Relaxed structures: Y6Ge2As3Se

One point defect at a time was put into Y6Ge2As3Se: As-on-Ge antisite; Se-on-Ge antisite; B interstitial. The perfect cell has 36 atoms. Its lattice was held, and the atoms relaxed.

Y6Ge2As3Se (P-1), relaxed in r2SCAN:
{"group": "P-1", "cell": {"a": 4.073, "b": 8.342, "c": 9.251, "alpha": 103.06, "beta": 102.72, "gamma": 90.0}, "sites": [["As", "1a", 0, 0, 0], ["As", "2i", 0.336, 0.665, 0.6717], ["Ge", "2i", 0.3342, 0.1681, 0.668], ["Se", "1c", 0, 0.5, 0], ["Y", "2i", 0.1667, 0.0864, 0.3335], ["Y", "2i", 0.1686, 0.5833, 0.3375], ["Y", "2i", 0.4988, 0.2421, 0.9974]]}

Y6Ge2As3Se (P-1), relaxed in PBEsol:
{"group": "P-1", "cell": {"a": 4.023, "b": 8.223, "c": 9.12, "alpha": 103.07, "beta": 102.74, "gamma": 90.0}, "sites": [["As", "1a", 0, 0, 0], ["As", "2i", 0.3357, 0.6653, 0.671], ["Ge", "2i", 0.3339, 0.1671, 0.6669], ["Se", "1c", 0, 0.5, 0], ["Y", "2i", 0.1658, 0.0869, 0.3319], ["Y", "2i", 0.1678, 0.5823, 0.3361], ["Y", "2i", 0.4993, 0.2441, 0.9984]]}

A neutral As-on-Ge antisite in Y6Ge2As3Se (P-1), 36-atom cell, relaxed in r2SCAN:
36
Lattice="-1.9321 -4.0735 8.1152 -9.0237 -6.1102 0.0005 9.0237 -6.1102 -0.0005" pbc="T T T"
As -0.007 -8.143 0.006
As -0.008 -4.076 0.004
Y 2.848 -8.144 0.699
Y -6.168 -6.111 0.691
Y 2.847 -4.076 0.699
Ge -3.322 -10.192 1.367
Ge 5.703 -8.14 1.364
As -3.309 -6.11 1.376
Y -0.499 -10.19 1.962
Y -0.479 -6.11 1.959
Y -0.499 -2.031 1.963
As 2.32 -10.188 2.712
As -6.703 -8.144 2.714
As 2.315 -6.11 2.721
Y -3.851 -8.158 3.362
Y 5.176 -6.11 3.373
Y -3.85 -4.063 3.361
Se -0.969 -8.142 4.049
Se -0.969 -4.077 4.049
Se -0.963 -12.22 4.06
Y 1.922 -12.22 4.737
Y -7.101 -10.184 4.741
Y 1.924 -8.147 4.738
As -4.25 -10.185 5.414
As 4.777 -8.146 5.399
As -4.243 -6.11 5.382
Y -1.446 -14.255 6.152
Y -1.444 -10.184 6.151
Y -1.444 -6.11 6.15
Ge 1.387 -10.183 6.749
Ge -7.637 -8.148 6.752
Ge 1.386 -6.11 6.752
Y -4.789 -12.224 7.438
Y 4.248 -10.184 7.421
Y -4.788 -8.143 7.436
As -1.928 -4.074 8.113

A neutral As-on-Ge antisite in Y6Ge2As3Se (P-1), 36-atom cell, relaxed in PBEsol:
36
Lattice="-1.9056 -4.0225 7.9995 -8.8953 -6.0338 0.0015 8.8953 -6.0338 -0.0015" pbc="T T T"
As -0.006 -8.043 0.004
As -0.007 -4.023 0.003
Y 2.79 -8.041 0.693
Y -6.085 -6.034 0.689
Y 2.789 -4.025 0.692
Ge -3.281 -10.068 1.341
Ge 5.614 -8.035 1.337
As -3.268 -6.034 1.351
Y -0.482 -10.063 1.949
Y -0.477 -6.034 1.945
Y -0.482 -2.004 1.95
As 2.293 -10.059 2.671
As -6.602 -8.043 2.674
As 2.291 -6.033 2.679
Y -3.785 -8.048 3.322
Y 5.11 -6.034 3.341
Y -3.784 -4.02 3.321
Se -0.951 -12.067 4.002
Se -0.955 -8.042 3.993
Se -0.955 -4.025 3.992
Y 1.882 -12.067 4.659
Y -7.013 -10.057 4.663
Y 1.885 -8.044 4.659
As -4.198 -10.057 5.337
As 4.7 -8.044 5.324
As -4.192 -6.034 5.311
Y -1.432 -14.078 6.049
Y -1.43 -10.057 6.048
Y -1.43 -6.033 6.048
Ge 1.374 -10.056 6.659
Ge -7.523 -8.044 6.662
Ge 1.371 -6.035 6.66
Y -4.707 -12.064 7.331
Y 4.204 -10.057 7.305
Y -4.706 -8.05 7.329
As -1.901 -4.023 7.997

A neutral Se-on-Ge antisite in Y6Ge2As3Se (P-1), 36-atom cell, relaxed in r2SCAN:
36
Lattice="-1.9321 -4.0735 8.1152 -9.0237 -6.1102 0.0005 9.0237 -6.1102 -0.0005" pbc="T T T"
As -0.018 -8.138 0.009
As -0.018 -4.083 0.008
Y 2.861 -8.148 0.687
Y -6.217 -6.11 0.665
Y 2.859 -4.072 0.688
Ge -3.318 -10.174 1.375
Ge 5.705 -8.157 1.364
Se -3.301 -6.11 1.385
Y -0.509 -10.186 1.963
Y -0.4 -6.11 1.967
Y -0.508 -2.034 1.962
As 2.327 -10.193 2.706
As -6.695 -8.138 2.709
As 2.329 -6.111 2.722
Y -3.868 -8.2 3.387
Y 5.186 -6.11 3.357
Y -3.867 -4.02 3.38
Se -0.975 -8.13 4.04
Se -0.977 -4.088 4.036
Se -0.961 -12.223 4.062
Y 1.917 -12.218 4.743
Y -7.101 -10.184 4.754
Y 1.92 -8.15 4.751
As -4.254 -10.192 5.429
As 4.78 -8.143 5.401
As -4.236 -6.104 5.367
Y -1.441 -6.109 6.15
Y -1.438 -14.255 6.155
Y -1.438 -10.188 6.156
Ge 1.382 -10.182 6.743
Ge -7.636 -8.156 6.755
Ge 1.388 -6.103 6.757
Y -4.794 -12.259 7.421
Y 4.234 -10.183 7.437
Y -4.791 -8.107 7.413
As 7.084 -10.184 8.111

A neutral Se-on-Ge antisite in Y6Ge2As3Se (P-1), 36-atom cell, relaxed in PBEsol:
36
Lattice="-1.9056 -4.0225 7.9995 -8.8953 -6.0338 0.0015 8.8953 -6.0338 -0.0015" pbc="T T T"
As -0.015 -8.039 0.007
As -0.015 -4.03 0.006
Y 2.799 -8.044 0.686
Y -6.122 -6.034 0.669
Y 2.797 -4.023 0.686
Ge -3.28 -10.054 1.347
Ge 5.616 -8.046 1.335
Se -3.262 -6.033 1.358
Y -0.489 -10.061 1.95
Y -0.488 -2.006 1.95
Y -0.414 -6.035 1.95
As 2.297 -10.063 2.666
As -6.596 -8.038 2.67
As 2.304 -6.034 2.681
Y -3.797 -8.08 3.342
Y 5.118 -6.034 3.331
Y -3.797 -3.987 3.336
Se -0.949 -12.07 4.003
Se -0.96 -8.033 3.987
Se -0.961 -4.033 3.983
Y 1.879 -12.066 4.663
Y -7.012 -10.057 4.671
Y 1.883 -8.045 4.666
As 4.702 -8.042 5.326
As -4.186 -6.027 5.296
As -4.201 -10.064 5.352
Y -1.427 -6.032 6.049
Y -1.428 -14.078 6.051
Y -1.427 -10.059 6.052
Ge 1.369 -10.055 6.655
Ge -7.522 -8.051 6.664
Ge 1.374 -6.03 6.664
Y -4.711 -12.09 7.319
Y 4.194 -10.056 7.315
Y -4.708 -8.023 7.312
As 6.984 -10.056 7.995

A neutral B interstitial in Y6Ge2As3Se (P-1), 36-atom cell, relaxed in r2SCAN:
37
Lattice="-1.9321 -4.0735 8.1152 -9.0237 -6.1102 0.0005 9.0237 -6.1102 -0.0005" pbc="T T T"
As -0.017 -12.145 0.032
As 0.107 -8.098 0.014
As -0.016 -4.033 0.035
Y 2.91 -8.093 0.718
B -4.437 -8.091 0.753
Y -6.236 -6.006 0.752
Y 2.788 -4.068 0.767
Ge -3.371 -9.934 1.287
Ge -3.374 -6.237 1.261
Ge 5.738 -8.1 1.382
Y -0.46 -10.089 1.984
Y -0.458 -6.096 1.985
Y -0.502 -1.98 1.995
As 2.329 -10.114 2.764
As -6.744 -8.091 2.804
As 2.321 -6.072 2.792
Y 5.2 -6.034 3.311
Y -3.831 -4.065 3.326
Y -3.857 -8.055 3.441
Se -0.957 -12.13 4.046
Se -0.916 -8.059 4.113
Se -0.94 -4.083 4.081
Y 1.936 -12.154 4.792
Y -7.066 -10.113 4.799
Y 1.973 -8.118 4.803
As 4.845 -8.146 5.321
As -4.193 -10.097 5.363
As -4.206 -6.034 5.434
Y -1.365 -14.229 6.142
Y -1.365 -10.106 6.156
Y -1.417 -6.052 6.227
Ge 1.412 -10.122 6.801
Ge -7.617 -8.094 6.781
Ge 1.572 -6.064 6.958
Y -4.46 -12.188 7.175
Y 4.245 -10.122 7.429
Y -4.779 -8.088 7.434

A neutral B interstitial in Y6Ge2As3Se (P-1), 36-atom cell, relaxed in PBEsol:
37
Lattice="-1.9056 -4.0225 7.9995 -8.8953 -6.0338 0.0015 8.8953 -6.0338 -0.0015" pbc="T T T"
As -0.016 -11.989 0.027
As 0.104 -7.999 0.013
As -0.015 -3.984 0.029
Y 2.852 -7.992 0.718
Y -6.16 -5.92 0.735
Y 2.738 -4.028 0.748
B -4.446 -7.989 0.807
Ge -3.331 -6.138 1.248
Ge -3.329 -9.834 1.28
Ge 5.651 -7.996 1.351
Y -0.454 -9.963 1.968
Y -0.451 -6.018 1.966
Y -0.477 -1.956 1.972
As 2.305 -9.982 2.721
As -6.604 -7.99 2.734
As 2.299 -6.001 2.745
Y 5.142 -5.956 3.287
Y -3.76 -4.016 3.292
Y -3.767 -7.955 3.406
Se -0.931 -11.986 3.989
Se -0.92 -4.02 4.016
Se -0.901 -7.964 4.054
Y 1.911 -12.001 4.697
Y -6.971 -9.997 4.711
Y 1.933 -8.008 4.723
As -4.144 -9.974 5.297
As 4.766 -8.041 5.251
As -4.153 -5.956 5.361
Y -1.361 -14.043 6.034
Y -1.366 -9.99 6.053
Y -1.393 -5.973 6.119
Ge 1.401 -10.005 6.703
Ge -7.494 -7.987 6.679
Ge 1.531 -5.987 6.847
Y -4.429 -12.037 7.113
Y 4.206 -9.986 7.318
Y -4.687 -7.99 7.32
